Relaxed structures: NbRu3

A uniaxial stress strained NbRu3 along [001]. Positive strain is tensile. The atoms and the rest of the lattice relaxed, so that the only stress is the imposed one.

NbRu3 (Pm-3m), relaxed in SCAN+rVV10 (VASP):
{"group": "Pm-3m", "cell": {"a": 3.854}, "sites": [["Nb", "1a", 0, 0, 0], ["Ru", "3c", 0, 0.5, 0.5]]}

NbRu3 (Pm-3m), relaxed in SCAN (GPAW):
{"group": "Pm-3m", "cell": {"a": 3.859}, "sites": [["Nb", "1a", 0, 0, 0], ["Ru", "3c", 0, 0.5, 0.5]]}

NbRu3 (Pm-3m), -1% uniaxial strain along [001], relaxed in r2SCAN (our DFT code):
{"group": "P4/mmm", "cell": {"a": 3.886, "c": 3.833}, "sites": [["Nb", "1a", 0, 0, 0], ["Ru", "1c", 0.5, 0.5, 0], ["Ru", "2e", 0, 0.5, 0.5]]}

NbRu3 (Pm-3m), -1% uniaxial strain along [001], relaxed in PBEsol (VASP):
{"group": "P4/mmm", "cell": {"a": 3.864, "c": 3.812}, "sites": [["Nb", "1a", 0, 0, 0], ["Ru", "1c", 0.5, 0.5, 0], ["Ru", "2e", 0, 0.5, 0.5]]}

NbRu3 (Pm-3m), -1% uniaxial strain along [001], relaxed in LDA (our DFT code):
{"group": "P4/mmm", "cell": {"a": 3.842, "c": 3.79}, "sites": [["Nb", "1a", 0, 0, 0], ["Ru", "1c", 0.5, 0.5, 0], ["Ru", "2e", 0, 0.5, 0.5]]}

NbRu3 (Pm-3m), -1% uniaxial strain along [001], relaxed in SCAN+rVV10 (VASP):
{"group": "P4/mmm", "cell": {"a": 3.866, "c": 3.815}, "sites": [["Nb", "1a", 0, 0, 0], ["Ru", "1c", 0.5, 0.5, 0], ["Ru", "2e", 0, 0.5, 0.5]]}

NbRu3 (Pm-3m), -1% uniaxial strain along [001], relaxed in SCAN (GPAW):
{"group": "P4/mmm", "cell": {"a": 3.873, "c": 3.821}, "sites": [["Nb", "1a", 0, 0, 0], ["Ru", "1c", 0.5, 0.5, 0], ["Ru", "2e", 0, 0.5, 0.5]]}

NbRu3 (Pm-3m), -1% uniaxial strain along [001], relaxed in HSE06 (our DFT code):
{"group": "P4/mmm", "cell": {"a": 3.863, "c": 3.81}, "sites": [["Nb", "1a", 0, 0, 0], ["Ru", "1c", 0.5, 0.5, 0], ["Ru", "2e", 0, 0.5, 0.5]]}

NbRu3 (Pm-3m), +1% uniaxial strain along [001], relaxed in r2SCAN (our DFT code):
{"group": "P4/mmm", "cell": {"a": 3.858, "c": 3.91}, "sites": [["Nb", "1a", 0, 0, 0], ["Ru", "1c", 0.5, 0.5, 0], ["Ru", "2e", 0, 0.5, 0.5]]}

NbRu3 (Pm-3m), +1% uniaxial strain along [001], relaxed in PBEsol (VASP):
{"group": "P4/mmm", "cell": {"a": 3.837, "c": 3.889}, "sites": [["Nb", "1a", 0, 0, 0], ["Ru", "1c", 0.5, 0.5, 0], ["Ru", "2e", 0, 0.5, 0.5]]}

NbRu3 (Pm-3m), +1% uniaxial strain along [001], relaxed in LDA (our DFT code):
{"group": "P4/mmm", "cell": {"a": 3.814, "c": 3.866}, "sites": [["Nb", "1a", 0, 0, 0], ["Ru", "1c", 0.5, 0.5, 0], ["Ru", "2e", 0, 0.5, 0.5]]}

NbRu3 (Pm-3m), +1% uniaxial strain along [001], relaxed in SCAN+rVV10 (VASP):
{"group": "P4/mmm", "cell": {"a": 3.841, "c": 3.892}, "sites": [["Nb", "1a", 0, 0, 0], ["Ru", "1c", 0.5, 0.5, 0], ["Ru", "2e", 0, 0.5, 0.5]]}

NbRu3 (Pm-3m), +1% uniaxial strain along [001], relaxed in SCAN (GPAW):
{"group": "P4/mmm", "cell": {"a": 3.846, "c": 3.898}, "sites": [["Nb", "1a", 0, 0, 0], ["Ru", "1c", 0.5, 0.5, 0], ["Ru", "2e", 0, 0.5, 0.5]]}

NbRu3 (Pm-3m), +1% uniaxial strain along [001], relaxed in HSE06 (our DFT code):
{"group": "P4/mmm", "cell": {"a": 3.835, "c": 3.887}, "sites": [["Nb", "1a", 0, 0, 0], ["Ru", "1c", 0.5, 0.5, 0], ["Ru", "2e", 0, 0.5, 0.5]]}

NbRu3 (Pm-3m), +2% uniaxial strain along [001], relaxed in r2SCAN (our DFT code):
{"group": "P4/mmm", "cell": {"a": 3.844, "c": 3.949}, "sites": [["Nb", "1a", 0, 0, 0], ["Ru", "1c", 0.5, 0.5, 0], ["Ru", "2e", 0, 0.5, 0.5]]}

NbRu3 (Pm-3m), +2% uniaxial strain along [001], relaxed in PBEsol (VASP):
{"group": "P4/mmm", "cell": {"a": 3.824, "c": 3.927}, "sites": [["Nb", "1a", 0, 0, 0], ["Ru", "1c", 0.5, 0.5, 0], ["Ru", "2e", 0, 0.5, 0.5]]}

NbRu3 (Pm-3m), +2% uniaxial strain along [001], relaxed in LDA (our DFT code):
{"group": "P4/mmm", "cell": {"a": 3.801, "c": 3.904}, "sites": [["Nb", "1a", 0, 0, 0], ["Ru", "1c", 0.5, 0.5, 0], ["Ru", "2e", 0, 0.5, 0.5]]}

NbRu3 (Pm-3m), +2% uniaxial strain along [001], relaxed in SCAN+rVV10 (VASP):
{"group": "P4/mmm", "cell": {"a": 3.829, "c": 3.931}, "sites": [["Nb", "1a", 0, 0, 0], ["Ru", "1c", 0.5, 0.5, 0], ["Ru", "2e", 0, 0.5, 0.5]]}

NbRu3 (Pm-3m), +2% uniaxial strain along [001], relaxed in SCAN (GPAW):
{"group": "P4/mmm", "cell": {"a": 3.833, "c": 3.937}, "sites": [["Nb", "1a", 0, 0, 0], ["Ru", "1c", 0.5, 0.5, 0], ["Ru", "2e", 0, 0.5, 0.5]]}

NbRu3 (Pm-3m), +2% uniaxial strain along [001], relaxed in HISS (our DFT code):
{"group": "P4/mmm", "cell": {"a": 3.809, "c": 3.912}, "sites": [["Nb", "1a", 0, 0, 0], ["Ru", "1c", 0.5, 0.5, 0], ["Ru", "2e", 0, 0.5, 0.5]]}

NbRu3 (Pm-3m), +2% uniaxial strain along [001], relaxed in HSE06 (our DFT code):
{"group": "P4/mmm", "cell": {"a": 3.822, "c": 3.925}, "sites": [["Nb", "1a", 0, 0, 0], ["Ru", "1c", 0.5, 0.5, 0], ["Ru", "2e", 0, 0.5, 0.5]]}

NbRu3 (Pm-3m), +2% uniaxial strain along [001], other dimensions held, relaxed in r2SCAN (our DFT code):
{"group": "P4/mmm", "cell": {"a": 3.872, "c": 3.949}, "sites": [["Nb", "1a", 0, 0, 0], ["Ru", "1c", 0.5, 0.5, 0], ["Ru", "2e", 0, 0.5, 0.5]]}

NbRu3 (Pm-3m), +2% uniaxial strain along [001], other dimensions held, relaxed in PBEsol (VASP):
{"group": "P4/mmm", "cell": {"a": 3.85, "c": 3.927}, "sites": [["Nb", "1a", 0, 0, 0], ["Ru", "1c", 0.5, 0.5, 0], ["Ru", "2e", 0, 0.5, 0.5]]}

NbRu3 (Pm-3m), +2% uniaxial strain along [001], other dimensions held, relaxed in LDA (our DFT code):
{"group": "P4/mmm", "cell": {"a": 3.828, "c": 3.904}, "sites": [["Nb", "1a", 0, 0, 0], ["Ru", "1c", 0.5, 0.5, 0], ["Ru", "2e", 0, 0.5, 0.5]]}

NbRu3 (Pm-3m), +2% uniaxial strain along [001], other dimensions held, relaxed in SCAN+rVV10 (VASP):
{"group": "P4/mmm", "cell": {"a": 3.854, "c": 3.931}, "sites": [["Nb", "1a", 0, 0, 0], ["Ru", "1c", 0.5, 0.5, 0], ["Ru", "2e", 0, 0.5, 0.5]]}

NbRu3 (Pm-3m), +2% uniaxial strain along [001], other dimensions held, relaxed in SCAN (GPAW):
{"group": "P4/mmm", "cell": {"a": 3.859, "c": 3.937}, "sites": [["Nb", "1a", 0, 0, 0], ["Ru", "1c", 0.5, 0.5, 0], ["Ru", "2e", 0, 0.5, 0.5]]}

NbRu3 (Pm-3m), +2% uniaxial strain along [001], other dimensions held, relaxed in HSE06 (our DFT code):
{"group": "P4/mmm", "cell": {"a": 3.848, "c": 3.925}, "sites": [["Nb", "1a", 0, 0, 0], ["Ru", "1c", 0.5, 0.5, 0], ["Ru", "2e", 0, 0.5, 0.5]]}
